Crystal record: Fe4CoPt2Ni (Cm)

The starting structure is that of NiFe (Cmmm), with 1/2 of the Ni replaced by Pt and 1/4 of the Ni replaced by Co in one ordered arrangement.

Method
We optimised the atoms and lattice with plane-wave PBEsol, keeping the symmetry. For comparison we relaxed it with the machine-learned potential PET-OMat-S.

Computing times, on virtual CPUs of a shared Intel Xeon (Granite Rapids) server
Method | k-points | One run
PBEsol | 11×11×6 | 1.7 min on 16 CPUs
PET-OMat-S | n/a | under 1 s on 1 CPU
One run is the wall time to compute the 8-atom cell from scratch, at fixed geometry with those k-points, plus any analysis of its bands, orbitals and charges, which differs between methods.

The density of states is a broadened average over interpolated bands, and can be 20% or more from the value at the Fermi level itself. Bulk Fe4CoPt2Ni was computed with parallel spins. At its relaxed geometry under PBEsol, the lower of two antiparallel starts ends within 15 meV per magnetic atom, so the true order is left open. The k-mesh alone can make changes of about 3% in the density of states, so its trend here is hardly resolved.

Structure
The crystal is monoclinic (Cm). Its primitive cell in POSCAR format:
Fe4CoPt2Ni
1.0
4.0464 -1.8472 -0.0074
4.0464 1.8472 -0.0074
-3.2665 0 6.5151
Fe Co Ni Pt
4 1 1 2
Direct
0.9996 0.9996 0.9974
0.5059 0.5059 0.2707
0.9991 0.9991 0.501
0.4956 0.4956 0.7315
0.7527 0.7527 0.6175
0.2463 0.2463 0.38
0.2527 0.2527 0.8677
0.7482 0.7482 0.1341

Properties
Method | Formation energy (eV/atom) | Bulk modulus (GPa) | Density of states within 0.4 eV of E_F (states/eV per atom)
PBEsol | −0.089 | n/a | 0.92
PET-OMat-S | −0.117 | 158 | n/a

The force field EAM has no result, as it relaxes the crystal to another structure.

Stability
At 0 K, PET-OMat-S finds no imaginary vibration in a supercell of 32 atoms.